Relaxed structures: GaIn2AsSb2

One point defect at a time was put into GaIn2AsSb2: In vacancy (next to 3 As and 1 Sb); In interstitial. The perfect cell has 24 atoms. Its lattice was held, and the atoms relaxed.

A neutral In vacancy (next to 3 As and 1 Sb) in GaIn2AsSb2 (P3m1), 24-atom cell, relaxed in PBE (VASP):
{"group": "P3m1", "cell": {"a": 8.98, "c": 11.014}, "sites": [["As", "1b", "1/3", "2/3", 0.7456], ["As", "3d", 0.3043, 0.1521, 0.7352], ["Ga", "1c", "2/3", "1/3", 0.3348], ["Ga", "3d", 0.1623, 0.3246, 0.3413], ["In", "1b", "1/3", "2/3", 0.99], ["In", "3d", 0.333, 0.1665, 0.9746], ["In", "3d", 0.5074, 0.0147, 0.6846], ["Sb", "1a", 0, 0, 0.4389], ["Sb", "1c", "2/3", "1/3", 0.0877], ["Sb", "3d", 0.0011, 0.5005, 0.4152], ["Sb", "3d", 0.1638, 0.3276, 0.0925]]}

A neutral In interstitial in GaIn2AsSb2 (P3m1), 24-atom cell, relaxed in PBE (VASP):
25
Lattice="8.9805 0 0 -4.4902 7.7773 0 0 0 11.0139" pbc="T T T"
In -2.124 3.958 -0.001
Sb 2.297 1.326 0.898
Sb 6.794 1.34 1.024
Sb 4.557 5.214 1.024
Sb 0.103 5.245 1.053
Ga 0.082 0.047 2.708
Ga 0.077 5.23 3.713
In 2.481 1.432 3.784
Ga 6.794 1.361 3.767
Ga 4.576 5.203 3.767
Sb 0.035 2.709 4.612
Sb -2.127 6.453 4.612
Sb 2.289 6.506 4.563
Sb 4.739 2.736 4.751
In 2.312 6.52 7.421
In 0.069 2.687 7.474
In -2.129 6.493 7.474
In 4.589 2.649 7.599
As 0.084 0.049 8.1
As 4.586 0.034 8.276
As 2.322 3.955 8.276
As -2.154 3.941 8.364
In 0.025 0.014 10.722
In 4.571 0.016 10.929
In 2.3 3.951 10.929
